Relaxed structures: PbS2

In PbS2, a fraction x of the Pb atoms was replaced by Sn. Every composition used one cell of 12 atoms with 4 of these sites, and the atoms and the lattice relaxed.

PbS2 (Pa-3), relaxed in r2SCAN+rVV10 (our DFT code):
{"group": "Pa-3", "cell": {"a": 6.886}, "sites": [["Pb", "4a", 0, 0, 0], ["S", "8c", 0.0872, 0.5872, 0.9128]]}

PbS2 (Pa-3), relaxed in OFR2 (VASP):
{"group": "Pa-3", "cell": {"a": 6.859}, "sites": [["Pb", "4a", 0, 0, 0], ["S", "8c", 0.0877, 0.5877, 0.9123]]}

SnPb3S8 (R-3), unstable to distortion according to a learned potential, relaxed in PBEsol (our DFT code):
{"group": "R-3", "cell": {"a": 9.75, "c": 11.548}, "sites": [["Pb", "9e", 0, 0.5, 0], ["S", "6c", 0, 0, 0.4099], ["S", "18f", 0.0523, 0.2715, 0.8669], ["Sn", "3a", 0, 0, 0]]}

SnPb3S8 (R-3), unstable to distortion according to a learned potential, relaxed in r2SCAN (our DFT code):
{"group": "R-3", "cell": {"a": 9.83, "c": 11.737}, "sites": [["Pb", "9e", 0, 0.5, 0], ["S", "6c", 0, 0, 0.4114], ["S", "18f", 0.0531, 0.2722, 0.8661], ["Sn", "3a", 0, 0, 0]]}

SnPb3S8 (R-3), unstable to distortion according to a learned potential, relaxed in r2SCAN+rVV10 (our DFT code):
{"group": "R-3", "cell": {"a": 9.798, "c": 11.586}, "sites": [["Pb", "9e", 0, 0.5, 0], ["S", "6c", 0, 0, 0.4102], ["S", "18f", 0.053, 0.2719, 0.867], ["Sn", "3a", 0, 0, 0]]}

SnPb3S8 (R-3), unstable to distortion according to a learned potential, relaxed in OFR2 (VASP):
{"group": "R-3", "cell": {"a": 9.756, "c": 11.561}, "sites": [["Pb", "9e", 0, 0.5, 0], ["S", "6c", 0, 0, 0.4098], ["S", "18f", 0.0521, 0.2715, 0.8669], ["Sn", "3a", 0, 0, 0]]}

SnPbS4 (P21/c), unstable to distortion according to a learned potential, relaxed in PBEsol (our DFT code):
{"group": "P2_1/c", "cell": {"a": 6.711, "b": 6.783, "c": 6.837, "beta": 93.71}, "sites": [["Pb", "2d", 0.5, 0, 0.5], ["S", "4e", 0.0736, 0.5944, 0.9074], ["S", "4e", 0.4029, 0.0823, 0.9074], ["Sn", "2a", 0, 0, 0]]}

SnPbS4 (P21/c), unstable to distortion according to a learned potential, relaxed in r2SCAN (our DFT code):
{"group": "P2_1/c", "cell": {"a": 6.842, "b": 6.858, "c": 6.878, "beta": 92.11}, "sites": [["Pb", "2d", 0.5, 0, 0.5], ["S", "4e", 0.0783, 0.592, 0.9106], ["S", "4e", 0.4049, 0.0827, 0.9118], ["Sn", "2a", 0, 0, 0]]}

SnPbS4 (P21/c), unstable to distortion according to a learned potential, relaxed in r2SCAN+rVV10 (our DFT code):
{"group": "P2_1/c", "cell": {"a": 6.749, "b": 6.807, "c": 6.874, "beta": 93.79}, "sites": [["Pb", "2d", 0.5, 0, 0.5], ["S", "4e", 0.0734, 0.5938, 0.9081], ["S", "4e", 0.4031, 0.0813, 0.9074], ["Sn", "2a", 0, 0, 0]]}

SnPbS4 (P21/c), unstable to distortion according to a learned potential, relaxed in OFR2 (VASP):
{"group": "P2_1/c", "cell": {"a": 6.723, "b": 6.785, "c": 6.848, "beta": 93.57}, "sites": [["Pb", "2d", 0.5, 0, 0.5], ["S", "4e", 0.0745, 0.5941, 0.9074], ["S", "4e", 0.4031, 0.0823, 0.9072], ["Sn", "2a", 0, 0, 0]]}

Sn3PbS8 (R-3), unstable to distortion according to a learned potential, relaxed in PBEsol (our DFT code):
{"group": "R-3", "cell": {"a": 9.416, "c": 12.028}, "sites": [["Pb", "3b", 0, 0, 0.5], ["S", "6c", 0, 0, 0.0869], ["S", "18f", 0.0446, 0.7675, 0.3589], ["Sn", "9d", 0, 0.5, 0.5]]}

Sn3PbS8 (R-3), unstable to distortion according to a learned potential, relaxed in r2SCAN (our DFT code):
{"group": "R-3", "cell": {"a": 9.564, "c": 12.058}, "sites": [["Pb", "3b", 0, 0, 0.5], ["S", "6c", 0, 0, 0.0865], ["S", "18f", 0.0468, 0.769, 0.3592], ["Sn", "9d", 0, 0.5, 0.5]]}

Sn3PbS8 (R-3), unstable to distortion according to a learned potential, relaxed in r2SCAN+rVV10 (our DFT code):
{"group": "R-3", "cell": {"a": 9.448, "c": 12.118}, "sites": [["Pb", "3b", 0, 0, 0.5], ["S", "6c", 0, 0, 0.0861], ["S", "18f", 0.045, 0.7678, 0.3585], ["Sn", "9d", 0, 0.5, 0.5]]}

Sn3PbS8 (R-3), unstable to distortion according to a learned potential, relaxed in OFR2 (VASP):
{"group": "R-3", "cell": {"a": 9.431, "c": 12.038}, "sites": [["Pb", "3b", 0, 0, 0.5], ["S", "6c", 0, 0, 0.087], ["S", "18f", 0.0446, 0.7677, 0.359], ["Sn", "9d", 0, 0.5, 0.5]]}

SnS2 (Pa-3), unstable to distortion according to a learned potential, relaxed in HSE06 (our DFT code):
{"group": "Pa-3", "cell": {"a": 6.817}, "sites": [["S", "8c", 0.0878, 0.5878, 0.9122], ["Sn", "4a", 0, 0, 0]]}

SnS2 (Pa-3), unstable to distortion according to a learned potential, relaxed in PBEsol (our DFT code):
{"group": "Pa-3", "cell": {"a": 6.727}, "sites": [["S", "8c", 0.0896, 0.5896, 0.9104], ["Sn", "4a", 0, 0, 0]]}

SnS2 (Pa-3), unstable to distortion according to a learned potential, relaxed in r2SCAN (our DFT code):
{"group": "Pa-3", "cell": {"a": 6.803}, "sites": [["S", "8c", 0.0884, 0.5884, 0.9116], ["Sn", "4a", 0, 0, 0]]}

SnS2 (Pa-3), unstable to distortion according to a learned potential, relaxed in r2SCAN+rVV10 (our DFT code):
{"group": "Pa-3", "cell": {"a": 6.762}, "sites": [["S", "8c", 0.089, 0.589, 0.911], ["Sn", "4a", 0, 0, 0]]}

SnS2 (Pa-3), unstable to distortion according to a learned potential, relaxed in OFR2 (VASP):
{"group": "Pa-3", "cell": {"a": 6.738}, "sites": [["S", "8c", 0.0896, 0.5896, 0.9104], ["Sn", "4a", 0, 0, 0]]}
